Trigonal Si2MoVN4 from first principles

Si2MoVN4 was derived from Cr2MoVN4 (P3m1; itself made from MoN by substitution) by replacing Cr by Si.

Method
We optimised the atoms and lattice with plane-wave r2SCAN in our DFT code, keeping the symmetry. For comparison we relaxed it with the hybrid HSE06 (our DFT code), PBEsol (our DFT code) and the machine-learned potential MACE-MPA-0.

Computing times, on virtual CPUs of a shared Intel Xeon server
Method | k-points | One run
r2SCAN (our DFT code) | 15×15×3 | 98 s on 1 CPU
PBEsol (our DFT code) | 15×15×3 | 68 s on 1 CPU
LAK (VASP) | 15×15×3 | not given
TM (VASP) | 15×15×3 | not given
HSE06 (our DFT code) | 12×12×3 | 97 s on 4 CPUs
RPA@PBEsol (VASP) | n/a | not given
MACE-MPA-0 | n/a | under 1 s on 1 CPU
PBEsol+DMFT (w2dynamics) | 20×20×4 | not given
One run is the wall time to compute the 8-atom cell from scratch, at fixed geometry with those k-points, plus any analysis of its bands, orbitals and charges, which differs between methods. The RPA's time for a cell covers about twenty starts of its program, on the primitive cell and several k-meshes, which count as one run. DMFT's k-points and times are for primitive cells, which can have fewer atoms, and one run covers its bands and all the iterations of its loop.

An atom moved by 1.1 Å as the cell relaxed, so its bonds may not be those that it was built with. A machine-learned potential finds that this structure, once disturbed, distorts and gains at least 134 meV per atom. HSE06 tends to make a metal's bands too wide and its moments too large, so a GGA is often nearer to measurement. The density of states is a broadened average over interpolated bands, and can be 20% or more from the value at the Fermi level itself.

Structure
The crystal is trigonal (P3m1). Its primitive cell in POSCAR format:
Si2MoVN4
1.0
1.405 2.4336 0
-2.81 0 0
0 0 12.2846
N V Si Mo
4 1 2 1
Direct
0.3333 0.6667 0.4732
0.6667 0.3333 0.6441
0.6667 0.3333 0.8666
0.3333 0.6667 0.0943
0 0 0.9704
0 0 0.1806
0 0 0.5199
0 0 0.751

Stability
At 0 K, r2SCAN finds it unstable, with imaginary vibration at the zone centre (down to 57i cm⁻¹). The RPA's numerical error is about 5 meV per atom in a crystal with a clear gap and 15 in one without (40 in a magnetic metal), or at times three times that, so it doesn't resolve smaller differences. In RPA@PBEsol (VASP), at the r2SCAN geometry and so with some strain energy, this crystal's formation energy from the elements is −0.444 eV/atom.

Properties
Method | Formation energy (eV/atom) | Volume per atom (Å³) | Density of states at E_F (states/eV per atom) | Highest phonon at Γ (cm⁻¹)
r2SCAN | −0.561 | 10.50 | 0.27 | 913
HSE06 | −0.479 | 10.78 | 0.20 | n/a
PBEsol | −0.634 | 10.19 | 0.31 | 891
MACE-MPA-0 | −0.486 | 10.37 | n/a | 722

It has no band gap in r2SCAN. It has none in HSE06 either. Dynamical mean-field theory (PBEsol+DMFT in w2dynamics; U = 3.7 eV and J = 0.53 eV on Mo d; U = 5.8 eV and J = 0.64 eV on V d; a static U of 6 eV on N p) describes the paramagnet at 600 K. Such results depend on U and J, and some true Mott insulators stay metals. The paramagnet is a Fermi liquid. It has a mass enhancement of 1.4 and no large unscreened d moment.